Orthorhombic MnAl4Sn from first principles

The starting structure is that of MoAl5 (P6322), with Mo replaced by Mn, and the Al on one of its sites replaced by Sn.

Method
VASP relaxed the atoms and the lattice in PBE, with PBE PAW potentials (Al, Mn_pv, Sn_d), a 520 eV cutoff, Gaussian smearing of 0.1 eV and 5×3×3 k-points along the computed cell's own vectors. The spins are collinear and spin–orbit coupling is left out, so no moment has an orbital part. An atom's moment is the part within a sphere round it, so the atoms' moments needn't add up to the cell's. In a test, such moments on V to Ni lay typically 0.2 to 0.4 μB from measured ordered moments. In a test, a search of spin orders like the one below ended with antiparallel spins for three in four known antiferromagnets, and with parallel ones for seven in eight ferromagnets.

Computing times, on virtual CPUs of a shared Intel Xeon server
Method | k-points | Work | Runs | Total CPU time
PBE (VASP) | 5×3×3 | 1 cell of 24 atoms, relaxed | 10 | 2.5 h
A total includes any relaxation, mostly from another method's geometry, and further runs for band edges, spin states, other properties or references, whose cells and meshes can differ.

The PBE formation energy is against the pure elements, each relaxed by the same method, and has no fitted corrections. In a test on known compounds, such values lay typically 0.05 eV per atom from measured enthalpies, and over 0.18 in one case of ten.

Results
Net spin moment of the 24-atom cell: PBE gives 0.00 μB
Formation energy: PBE gives 0.099 eV/atom
Volume: PBE gives 17.15 Å³ per atom

In PBE the state given has antiparallel spins that cancel, and no gap or one of under 0.1 eV. Its spins started with sizes of 4 μB on Mn. The cell was doubled to hold this order. The crystal was first relaxed from a start with parallel spins, and two other patterns of signs were then tried at that geometry. The lower lay 5 meV per atom of Mn below the first state, so it was relaxed in its turn and is the one given. The first had parallel spins, with a net moment of 9.58 μB for this cell. So small a difference leaves the true order open. The relaxation kept the symmetry of the atoms and their starting spins. Any distortions of under 0.02 Å were then averaged out. The crystal started in the space group P6322 and ended in C2221. That change may belong to this one state at 0 K, and need not be seen in a sample.

As the formation energy is positive, the crystal is unstable against its elements in this method.

Structure
The crystal is orthorhombic (C2221). Its 24-atom cell in JSON:
{"lattice_angstrom": [[5.0218, 0.0, 0.0], [0.0, 8.5991, 0.0], [0.0, 0.0, 9.5289]], "species": ["Al", "Al", "Al", "Al", "Al", "Al", "Al", "Al", "Al", "Al", "Al", "Al", "Al", "Al", "Al", "Al", "Mn", "Mn", "Mn", "Mn", "Sn", "Sn", "Sn", "Sn"], "fractional": [[0.6644, 0.0, 0.0], [0.664, 0.3353, 0.9994], [0.336, 0.3353, 0.5006], [0.0, 0.997, 0.75], [0.3356, 0.0, 0.5], [0.164, 0.1647, 0.0006], [0.0, 0.003, 0.25], [0.836, 0.1647, 0.4994], [0.1644, 0.5, 0.0], [0.164, 0.8353, 0.9994], [0.836, 0.8353, 0.5006], [0.5, 0.497, 0.75], [0.8356, 0.5, 0.5], [0.664, 0.6647, 0.0006], [0.5, 0.503, 0.25], [0.336, 0.6647, 0.4994], [0.0, 0.3372, 0.25], [0.5, 0.1628, 0.75], [0.5, 0.8372, 0.25], [0.0, 0.6628, 0.75], [0.5, 0.1713, 0.25], [0.0, 0.3287, 0.75], [0.0, 0.6713, 0.25], [0.5, 0.8287, 0.75]]}

Spin moments in μB, in the same order of atoms:
PBE: 0.01 0.00 0.00 0.01 0.01 0.00 0.01 0.00 −0.01 0.00 0.00 −0.01 −0.01 0.00 −0.01 0.00 3.01 −3.01 −3.01 3.01 −0.02 0.02 0.02 −0.02